Computed properties of B2Ga2Al3As7 (R3m)

B2Ga2Al3As7 was derived from In2Ga2Al3As7 (R3m; itself made from AlAs by substitution) by replacing In by B.

r2SCAN: meta-GGA DFT (our DFT code), gave the structure
HSE06: hybrid DFT (our DFT code), at the r2SCAN geometry
PBEsol: plane-wave DFT (our DFT code), relaxed for itself

Computing times, on virtual CPUs of a shared AMD EPYC server
Method | k-points | One run
r2SCAN (our DFT code) | 9×9×9 | 3 min on 2 CPUs
PBEsol (our DFT code) | 9×9×9 | 3.5 min on 2 CPUs
SCAN+rVV10 (VASP) | 9×9×9 | not given
r2SCAN+D3(BJ) (our DFT code) | 9×9×9 | 1.8 min on 2 CPUs
HSE06 (our DFT code) | 5×5×5 | 61 s on 8 CPUs
One run is the wall time to compute the 14-atom cell from scratch, at fixed geometry with those k-points, plus any analysis of its bands, orbitals and charges, which differs between methods.

The crystal is trigonal (R3m). Its primitive cell in extended XYZ format, in Å:
14
Lattice="1.9209 3.3271 0 -1.9209 3.3271 0 0 -2.2181 22.2199" pbc="T T T"
Al 0 4.436 22.051
Al 0 4.436 12.619
Al 0 2.218 6.512
Ga 0 2.218 15.968
Ga 0 4.436 3.179
As 0 0 21.139
As 0 2.218 18.412
As 0 4.436 15.061
As 0 0 11.708
As 0 2.218 8.977
As 0 4.436 5.611
As 0 0 2.273
B 0 0 19.06
B 0 0 9.632

Al has 4 As at 2.39 to 2.47 Å; Ga has 4 As at 2.40 to 2.44 Å; B has 4 As at 2.08 to 2.31 Å.

Property | r2SCAN | HSE06 | PBEsol
Band gap (eV) | 0.49 | 0.95 | 0.22
Formation energy (eV/atom) | −0.249 | n/a | −0.108
Volume per atom (Å³) | 20.29 | n/a | 20.13
Harmonic-mean electron mass (m_e) | 0.114 | n/a | n/a
Harmonic-mean hole mass (m_e) | 0.17 | n/a | n/a

In r2SCAN the gap is direct; the valence edge is mainly As p; the conduction edge is mainly B s and As s.

At 0 K, the machine-learned potential PET-MAD-S 1.6 finds no imaginary vibration in a supercell of 56 atoms.